Trigonal MoSn2SSe5 from first principles

The starting structure is that of SnSe2 (P-3m1), with 1/3 of the Sn replaced by Mo and 1/6 of the Se replaced by S in one ordered arrangement.

Structure relaxed by rVV10 in our DFT code.

Computing times, on virtual CPUs of a shared Intel Xeon (Granite Rapids) server
Method | k-points | One run
rVV10 (our DFT code) | 10×10×2 | 2.7 min on 1 CPU
r2SCAN+rVV10 (VASP) | 10×10×2 | not given
HSE06 (VASP) | 5×5×1 | not given
One run is the wall time to compute the 9-atom cell from scratch, at fixed geometry with those k-points, plus any analysis of its bands, orbitals and charges, which differs between methods.

A machine-learned potential finds that this structure, once disturbed, distorts and gains at least 59 meV per atom. The formation energy's elemental references include the S8 molecule. The density of states is a broadened average over interpolated bands, and can be 20% or more from the value at the Fermi level itself. The geometry comes from the rVV10 functional, which tends to make lattice constants too large, by up to about 3%.

The crystal is trigonal (P3m1). Its primitive cell in POSCAR format:
MoSn2SSe5
1.0
3.7458 0 0
-1.8729 3.2439 0
0 0 18.1733
S Se Mo Sn
1 5 1 2
Direct
0.6667 0.3333 0.5838
0.6667 0.3333 0.2395
0.3333 0.6667 0.083
0.3333 0.6667 0.423
0.6667 0.3333 0.9156
0.3333 0.6667 0.758
0 0 0.9993
0 0 0.3315
0 0 0.6664

Property | rVV10
Formation energy (eV/atom) | −0.283
Volume per atom (Å³) | 24.54
Density of states at E_F (states/eV per atom) | 0.29

It has no band gap in rVV10, and the states at the Fermi level are mainly Mo d and Se p.